Relaxed structures: NiZnSe2

Biaxial strain was applied to NiZnSe2 in the (0001) plane. Positive strain is tensile. Indices refer to the conventional cell of the ordered crystal (R-3m). On the cubic axes of the simpler crystal in which Ni and Zn aren't told apart, (0001) is of the type {111}. The atoms and the rest of the lattice relaxed, so that the only stress is the imposed one.

NiZnSe2 (R-3m), -0.8% biaxial strain in the (0001) plane, relaxed in PBE:
{"group": "R-3m", "cell": {"a": 3.602, "c": 18.429}, "sites": [["Ni", "3a", 0, 0, 0], ["Se", "6c", 0, 0, 0.2598], ["Zn", "3b", 0, 0, 0.5]]}

NiZnSe2 (R-3m), -1.6% biaxial strain in the (0001) plane, relaxed in PBE:
{"group": "R-3m", "cell": {"a": 3.573, "c": 18.58}, "sites": [["Ni", "3a", 0, 0, 0], ["Se", "6c", 0, 0, 0.2598], ["Zn", "3b", 0, 0, 0.5]]}

NiZnSe2 (R-3m), -2.4% biaxial strain in the (0001) plane, relaxed in PBE:
{"group": "R-3m", "cell": {"a": 3.544, "c": 18.733}, "sites": [["Ni", "3a", 0, 0, 0], ["Se", "6c", 0, 0, 0.2598], ["Zn", "3b", 0, 0, 0.5]]}

NiZnSe2 (R-3m), -2.4% biaxial strain in the (0001) plane, other dimensions held, relaxed in PBE:
{"group": "R-3m", "cell": {"a": 3.544, "c": 18.28}, "sites": [["Ni", "3a", 0, 0, 0], ["Se", "6c", 0, 0, 0.2591], ["Zn", "3b", 0, 0, 0.5]]}
